Computed properties of ZrICl (P1)

ZrICl was built from ZrICl (C2/m) by rearranging the Cl and I atoms into a pattern of space group P1.

Structure relaxed by HSE06+D3 in the program VASP. Relaxed separately: r2SCAN+D3(BJ) (our DFT code).

Computing times, on virtual CPUs of a shared AMD EPYC server
Method | k-points | One run
HSE06+D3 (VASP) | 2×2×2 | not given
r2SCAN+D3(BJ) (our DFT code) | 4×4×4 | 2.4 min on 1 CPU
r2SCAN+D3(BJ)+SOC (our DFT code) | 4×4×4 | 2.3 min on 4 CPUs
MGGAC (VASP) | 4×4×4 | not given
SOGGA11-X (VASP) | 2×2×2 | not given
One run is the wall time to compute the 12-atom cell from scratch, at fixed geometry with those k-points, plus any analysis of its bands, orbitals and charges, which differs between methods. Semilocal runs correct the energies, forces and stresses of HSE06+D3 (VASP) for a coarse k-mesh, and a single run's time leaves them out.

Spin-orbit coupling is left out of the properties listed below, though the crystal holds I. The formation energy's elemental references include the I2 molecule. HSE06+D3 (VASP): In tests on layered crystals, this functional mostly had a layer's own lattice within 1%, but put the layers 2 to 3% too far apart. The HSE06+D3 k-mesh is coarse, which can put its gap about 0.05 eV off.

data_ZrICl
_symmetry_space_group_name_H-M 'P1'
_symmetry_Int_Tables_number 1
_cell_length_a 7.024
_cell_length_b 7.411
_cell_length_c 7.698
_cell_angle_alpha 77.36
_cell_angle_beta 77.39
_cell_angle_gamma 61.74
loop_
_atom_site_label
_atom_site_fract_x
_atom_site_fract_y
_atom_site_fract_z
Cl1 0.6393 0.8951 0.6638
I1 0.1255 0.8886 0.7277
I2 0.8797 0.1133 0.2498
Cl2 0.3636 0.1099 0.312
Zr1 0.9725 0.3086 0.499
Zr2 0.4713 0.3045 0.4983
Zr3 0.5316 0.6946 0.4883
Zr4 0.031 0.6919 0.4882
Cl3 0.8737 0.6235 0.2429
Cl4 0.3765 0.6199 0.2472
I3 0.6165 0.3761 0.7892
I4 0.119 0.374 0.7937

Method | Band gap (eV) | Formation energy (eV/atom) | Volume per atom (Å³) | Harmonic-mean hole mass (m_e)
HSE06+D3 | 0.91 | n/a | 28.44 | n/a
r2SCAN+D3(BJ) | 0.49 | −1.601 | 28.21 | 0.99

In HSE06+D3 the gap is nearly direct in this ordered cell. SOGGA11-X typically makes a semiconductor's gap 1.6 eV too wide. The hybrid SOGGA11-X in the program VASP disagrees on the band gap, giving 2.43 eV.

At 0 K, rVV10 in our DFT code finds no imaginary vibration at the zone centre. In HSE06+D3 another ordering, of space group C2/m, lies 29 meV/atom lower.